Relaxed structures: Al3As2Sb

Shear strain was applied to Al3As2Sb between [11-20] and [1-100]. The strain is the decrease of the right angle between them, in hundredths of a radian. Indices refer to the conventional cell of the ordered crystal (P3m1). On the cubic axes of the simpler crystal in which As and Sb aren't told apart, [11-20] is of the type <110> and [1-100] is of the type <211>. Only the atoms relaxed in the strained cells.

Al3As2Sb (P3m1), +1.5% shear strain between [11-20] and [1-100], relaxed in PBEsol (VASP):
6
Lattice="2.0922 3.5928 0 2.0385 -3.5618 0 0 0 -10.1387" pbc="T T T"
Al 4.124 0.031 -7.76
Sb 2.062 -1.177 -6.735
Al 2.05 -1.177 -4.077
As 2.077 1.208 -3.312
Al 2.072 1.208 -0.845
As 0.007 0 -0.083

Al3As2Sb (P3m1), +3% shear strain between [11-20] and [1-100], relaxed in PBEsol (VASP):
6
Lattice="2.119 3.6083 0 2.0117 -3.5463 0 0 0 -10.1387" pbc="T T T"
Al 4.116 0.062 -7.76
Sb 2.059 -1.162 -6.735
Al 2.034 -1.161 -4.078
As 2.089 1.224 -3.311
Al 2.079 1.223 -0.845
As 0.014 0 -0.083

Al3As2Sb (P3m1), +4.5% shear strain between [11-20] and [1-100], relaxed in PBEsol (VASP):
6
Lattice="2.1459 3.6238 0 1.9849 -3.5309 0 0 0 -10.1387" pbc="T T T"
Al 4.11 0.093 -7.76
Sb 2.057 -1.147 -6.735
Al 2.019 -1.144 -4.078
As 2.1 1.239 -3.311
Al 2.085 1.239 -0.845
As 0.021 -0.001 -0.083
